Relaxed structures: Cu2CdGeSe4

In Cu2CdGeSe4, one Cd atom in 4 was replaced by Cr, Nb or Hf. All runs used one cell of 32 atoms, in which the atoms and the lattice relaxed.

Cu2CdGeSe4 (I-42m), relaxed in r2SCAN+rVV10:
{"group": "I-42m", "cell": {"a": 5.753, "c": 10.999}, "sites": [["Cd", "2a", 0, 0, 0], ["Cu", "4d", 0, 0.5, 0.25], ["Ge", "2b", 0, 0, 0.5], ["Se", "8i", 0.2308, 0.2308, 0.6356]]}

Cr substituting for Cd in Cu2CdGeSe4 (I-42m), 1 in 4, spin-polarized, relaxed in r2SCAN:
{"group": "I-4m2", "cell": {"a": 8.174, "c": 21.887}, "sites": [["Cd", "2b", 0, 0, 0.5], ["Cd", "2c", 0, 0.5, 0.25], ["Cd", "2d", 0, 0.5, 0.75], ["Cr", "2a", 0, 0, 0], ["Cu", "16j", 0.2439, 0.2488, 0.1233], ["Ge", "4e", 0, 0, 0.2517], ["Ge", "4f", 0, 0.5, 0.5015], ["Se", "8i", 0, 0.2288, 0.8172], ["Se", "8i", 0, 0.2334, 0.3195], ["Se", "8i", 0, 0.2618, 0.0621], ["Se", "8i", 0, 0.269, 0.5689]]}

Cr substituting for Cd in Cu2CdGeSe4 (I-42m), 1 in 4, spin-polarized, relaxed in PBEsol:
{"group": "I-4m2", "cell": {"a": 8.077, "c": 21.932}, "sites": [["Cd", "2b", 0, 0, 0.5], ["Cd", "2c", 0, 0.5, 0.25], ["Cd", "2d", 0, 0.5, 0.75], ["Cr", "2a", 0, 0, 0], ["Cu", "16j", 0.244, 0.2477, 0.1234], ["Ge", "4e", 0, 0, 0.2522], ["Ge", "4f", 0, 0.5, 0.5012], ["Se", "8i", 0, 0.2312, 0.8177], ["Se", "8i", 0, 0.2365, 0.3207], ["Se", "8i", 0, 0.2549, 0.063], ["Se", "8i", 0, 0.2667, 0.5694]]}

Nb substituting for Cd in Cu2CdGeSe4 (I-42m), 1 in 4, relaxed in r2SCAN:
{"group": "I-4m2", "cell": {"a": 8.19, "c": 22.256}, "sites": [["Cd", "2b", 0, 0, 0.5], ["Cd", "2c", 0, 0.5, 0.25], ["Cd", "2d", 0, 0.5, 0.75], ["Cu", "16j", 0.2436, 0.251, 0.8741], ["Ge", "4e", 0, 0, 0.2545], ["Ge", "4f", 0, 0.5, 0.0005], ["Nb", "2a", 0, 0, 0], ["Se", "8i", 0, 0.2285, 0.8138], ["Se", "8i", 0, 0.2373, 0.3205], ["Se", "8i", 0, 0.238, 0.0668], ["Se", "8i", 0, 0.2668, 0.5693]]}

Nb substituting for Cd in Cu2CdGeSe4 (I-42m), 1 in 4, relaxed in PBEsol:
{"group": "I-4m2", "cell": {"a": 8.133, "c": 22.056}, "sites": [["Cd", "2b", 0, 0, 0.5], ["Cd", "2c", 0, 0.5, 0.25], ["Cd", "2d", 0, 0.5, 0.75], ["Cu", "16j", 0.2439, 0.2507, 0.8743], ["Ge", "4e", 0, 0, 0.2547], ["Ge", "4f", 0, 0.5, 0.0009], ["Nb", "2a", 0, 0, 0], ["Se", "8i", 0, 0.2308, 0.815], ["Se", "8i", 0, 0.2385, 0.0672], ["Se", "8i", 0, 0.2406, 0.3217], ["Se", "8i", 0, 0.2655, 0.5697]]}

Hf substituting for Cd in Cu2CdGeSe4 (I-42m), 1 in 4, spin-polarized, relaxed in r2SCAN:
{"group": "I-4m2", "cell": {"a": 8.194, "c": 22.329}, "sites": [["Cd", "2b", 0, 0, 0.5], ["Cd", "2c", 0, 0.5, 0.25], ["Cd", "2d", 0, 0.5, 0.75], ["Cu", "16j", 0.2451, 0.2516, 0.8737], ["Ge", "4e", 0, 0, 0.2534], ["Ge", "4f", 0, 0.5, 0.5009], ["Hf", "2a", 0, 0, 0], ["Se", "8i", 0, 0.2292, 0.8143], ["Se", "8i", 0, 0.2356, 0.3194], ["Se", "8i", 0, 0.2474, 0.0679], ["Se", "8i", 0, 0.2659, 0.5696]]}

Hf substituting for Cd in Cu2CdGeSe4 (I-42m), 1 in 4, spin-polarized, relaxed in PBEsol:
{"group": "I-4m2", "cell": {"a": 8.137, "c": 22.107}, "sites": [["Cd", "2b", 0, 0, 0.5], ["Cd", "2c", 0, 0.5, 0.25], ["Cd", "2d", 0, 0.5, 0.75], ["Cu", "16j", 0.2454, 0.2511, 0.8741], ["Ge", "4e", 0, 0, 0.2534], ["Ge", "4f", 0, 0.5, 0.5007], ["Hf", "2a", 0, 0, 0], ["Se", "8i", 0, 0.2316, 0.8156], ["Se", "8i", 0, 0.2385, 0.3206], ["Se", "8i", 0, 0.2487, 0.0684], ["Se", "8i", 0, 0.2647, 0.5701]]}

Hf substituting for Cd in Cu2CdGeSe4 (I-42m), 1 in 4, spin-polarized, relaxed in r2SCAN+rVV10:
{"group": "I-4m2", "cell": {"a": 8.16, "c": 22.156}, "sites": [["Cd", "2b", 0, 0, 0.5], ["Cd", "2c", 0, 0.5, 0.25], ["Cd", "2d", 0, 0.5, 0.75], ["Cu", "16j", 0.245, 0.2515, 0.8738], ["Ge", "4e", 0, 0, 0.2535], ["Ge", "4f", 0, 0.5, 0.5005], ["Hf", "2a", 0, 0, 0], ["Se", "8i", 0, 0.2293, 0.8144], ["Se", "8i", 0, 0.2358, 0.3197], ["Se", "8i", 0, 0.2481, 0.0682], ["Se", "8i", 0, 0.266, 0.5696]]}
